Relaxed structures: Si4Ge3Sn

In Si4Ge3Sn, every Si atom was replaced by Zr, Hf, Ta or Pb. Each began in the structure of Si4Ge3Sn, and the atoms and the lattice relaxed within its symmetry.

Si4Ge3Sn (Cmm2), relaxed in r2SCAN (VASP):
{"group": "Cmm2", "cell": {"a": 7.987, "b": 8.017, "c": 5.667}, "sites": [["Ge", "2b", 0, 0.5, 0.9954], ["Ge", "4d", 0.2423, 0.5, 0.265], ["Si", "4c", 0.25, 0.25, 0.5048], ["Si", "4e", 0, 0.2593, 0.7357], ["Sn", "2a", 0, 0, 0.9934]]}

Si4Ge3Sn (Cmm2), relaxed in PBEsol (VASP):
{"group": "Cmm2", "cell": {"a": 7.974, "b": 8.006, "c": 5.658}, "sites": [["Ge", "2b", 0, 0.5, 0.9952], ["Ge", "4d", 0.2421, 0.5, 0.2653], ["Si", "4c", 0.25, 0.25, 0.5048], ["Si", "4e", 0, 0.2594, 0.7357], ["Sn", "2a", 0, 0, 0.9934]]}

Hf4Ge3Sn (Cmm2), unstable to distortion according to a learned potential, relaxed in PBEsol (VASP) (doubtful: it relaxed to a cell whose proportions differ from the given one's by over 8%):
{"group": "Cmm2", "cell": {"a": 6.254, "b": 9.009, "c": 5.458}, "sites": [["Ge", "2b", 0, 0.5, 0.0734], ["Ge", "4d", 0.2348, 0, 0.5363], ["Hf", "4c", 0.25, 0.25, 0.2142], ["Hf", "4e", 0, 0.2647, 0.7053], ["Sn", "2a", 0, 0, 0.0151]]}

Pb4Ge3Sn (Cmm2), unstable to distortion according to a learned potential, relaxed in PBEsol (VASP):
{"group": "Cmm2", "cell": {"a": 8.391, "b": 9.227, "c": 6.818}, "sites": [["Ge", "2b", 0, 0.5, 0.0324], ["Ge", "4d", 0.2455, 0.5, 0.2384], ["Pb", "4c", 0.25, 0.25, 0.4628], ["Pb", "4e", 0, 0.266, 0.7794], ["Sn", "2a", 0, 0, 0.0063]]}
